Relaxed structures: HfTaSe4

In a sheet of HfTaSe4, a fraction x of the Ta atoms was replaced by Nb. Every composition used one cell of 12 atoms with 2 of these sites, and the atoms and the in-plane lattice relaxed.

A sheet of Hf2TaNbSe8, relaxed in PBE (Quantum ESPRESSO):
12
Lattice="3.62 6.298 0 -7.24 0 0 0 0 16.2803" pbc="T T F"
Se -5.43 1.086 6.509
Se -1.81 1.1 6.511
Se -3.609 4.166 6.526
Se -0.011 4.166 6.526
Hf -3.62 0 8.14
Hf 0 0 8.14
Ta -1.81 3.149 8.14
Nb 1.81 3.149 8.14
Se -3.609 2.132 9.754
Se -0.011 2.132 9.754
Se -1.81 5.198 9.769
Se 1.81 5.212 9.772
